Crystal record: In2Sn3S3Te3 (R3m)

In2Sn3S3Te3 was derived from Sc2Ge3S3Te3 (R3m; itself made from Ge3Sb2Te6 by substitution) by replacing Sc by In, then replacing Ge by Sn.

r2SCAN+rVV10: meta-GGA DFT (our DFT code), gave the structure
HSE06: hybrid DFT (our DFT code), at the r2SCAN+rVV10 geometry
rVV10: plane-wave DFT (our DFT code), relaxed for itself

Computing times, on virtual CPUs of a shared AMD EPYC server
Method | k-points | One run
r2SCAN+rVV10 (our DFT code) | 9×9×9 | 2.5 min on 2 CPUs
r2SCAN+rVV10 (VASP) | 9×9×9 | not given
rVV10 (our DFT code) | 9×9×9 | 1.8 min on 2 CPUs
MS1 (VASP) | 9×9×9 | not given
r2SCAN+rVV10 (our DFT code, second run) | 9×9×9 | 70 s on 2 CPUs
HSE06 (our DFT code) | 9×9×9 | 1.8 min on 16 CPUs
One run is the wall time to compute the 11-atom cell from scratch, at fixed geometry with those k-points, plus any analysis of its bands, orbitals and charges, which differs between methods.

The formation energy's elemental references include the S8 molecule. HSE06 tends to make a metal's bands too wide and its moments too large, so a GGA is often nearer to measurement. The density of states is a broadened average over interpolated bands, and can be 20% or more from the value at the Fermi level itself.

The crystal is trigonal (R3m). Its primitive cell in fractional coordinates:
a, b, c = 4.119, 4.119, 20.906 Å; α, β, γ = 90°, 95.65°, 120°
S 0.5424 0.2712 0.8136
S 0.2076 0.1038 0.3114
S 0.989 0.9945 0.9834
In 0.8379 0.919 0.7569
In 0.3801 0.1901 0.5702
Sn 0.9157 0.4578 0.3735
Sn 0.4671 0.7335 0.2006
Sn 0.2826 0.6413 0.9239
Te 0.1077 0.5539 0.6616
Te 0.6604 0.8302 0.4906
Te 0.7474 0.3737 0.1212

Property | Method and value
Formation energy (eV/atom) | r2SCAN+rVV10 gives −0.422, rVV10 gives −0.394
Volume per atom (Å³) | r2SCAN+rVV10 gives 27.75, rVV10 gives 29.14
Density of states within 0.4 eV of E_F (states/eV per atom) | r2SCAN+rVV10 gives 0.25, HSE06 gives 0.21, rVV10 gives 0.33

It has no band gap in r2SCAN+rVV10. It has none in HSE06 either.